Relaxed structures: LiInTe2

One point defect at a time was put into LiInTe2: Li vacancy; In-on-Li antisite; Te interstitial. The perfect cell has 36 atoms. Its lattice was held, and the atoms relaxed.

A neutral Li vacancy in LiInTe2 (P3m1), 36-atom cell, spin-polarized, relaxed in PBEsol (GPAW):
{"group": "R3m", "cell": {"a": 13.515, "c": 21.827}, "sites": [["In", "9b", 0.2176, 0.1088, 0.3792], ["In", "9b", 0.2186, 0.1093, 0.7129], ["In", "9b", 0.2215, 0.443, 0.7124], ["Li", "3a", 0, 0, 0.2342], ["Li", "3a", 0, 0, 0.9051], ["Li", "18c", 0.0114, 0.3391, 0.236], ["Te", "3a", 0, 0, 0.102], ["Te", "3a", 0, 0, 0.4413], ["Te", "3a", 0, 0, 0.7747], ["Te", "9b", 0.1881, 0.0941, 0.5906], ["Te", "9b", 0.2202, 0.4404, 0.5892], ["Te", "9b", 0.2214, 0.4428, 0.9226], ["Te", "18c", 0.0005, 0.3324, 0.4362]]}

A neutral In-on-Li antisite in LiInTe2 (P3m1), 36-atom cell, relaxed in PBEsol (GPAW):
{"group": "R3m", "cell": {"a": 13.515, "c": 21.827}, "sites": [["In", "3a", 0, 0, 0.5656], ["In", "9b", 0.2176, 0.4352, 0.0477], ["In", "9b", 0.2187, 0.1094, 0.0442], ["In", "9b", 0.2218, 0.4436, 0.3861], ["Li", "3a", 0, 0, 0.2341], ["Li", "3a", 0, 0, 0.9022], ["Li", "18c", 0.0027, 0.3394, 0.5662], ["Te", "3a", 0, 0, 0.1033], ["Te", "3a", 0, 0, 0.433], ["Te", "3a", 0, 0, 0.7717], ["Te", "9b", 0.2184, 0.4367, 0.2586], ["Te", "9b", 0.2197, 0.1099, 0.2579], ["Te", "9b", 0.222, 0.444, 0.5879], ["Te", "18c", 0.0065, 0.3378, 0.7709]]}

A neutral Te interstitial in LiInTe2 (P3m1), 36-atom cell, relaxed in PBEsol (GPAW):
37
Lattice="0 -7.8029 7.2756 6.7575 3.9015 7.2756 -6.7575 3.9015 7.2756" pbc="T T T"
In 0.237 -2.712 3.997
In -2.133 1.116 4.044
In 2.321 1.21 4.017
Te -0.301 -1.087 6.222
Te 1.144 -3.879 6.485
Te -2.596 1.786 6.634
Te 2.483 1.359 6.697
Li -1.597 -3.677 6.806
Li 2.417 -1.368 6.989
Li 0.01 2.337 7.03
Li 4.679 2.73 7.106
Li -2.811 -0.809 7.223
Li -4.991 2.81 7.261
Te 0.059 -5.431 9.921
Te 2.322 -1.476 9.868
Te -2.138 -1.421 9.943
Te 0.136 2.485 9.914
Te 4.612 2.503 9.911
Te -4.318 2.528 10.008
In -4.442 -2.725 11.068
In 4.602 -2.713 11.123
In 2.397 1.143 11.061
In 0.093 5.109 11.146
In 0.113 -2.836 11.161
In -2.065 1.179 11.225
Te 0.169 -2.823 13.843
Te -4.306 -2.522 13.798
Te 4.981 -2.53 13.781
Te 2.477 0.97 13.778
Te -0.059 5.002 13.824
Te -1.955 1.272 13.904
Li 2.492 -1.688 14.325
Li -1.95 -1.34 14.338
Li 0.355 2.458 14.325
Te 0.095 2.521 17.136
Te -2.187 -1.419 17.207
Te 2.368 -1.442 17.199
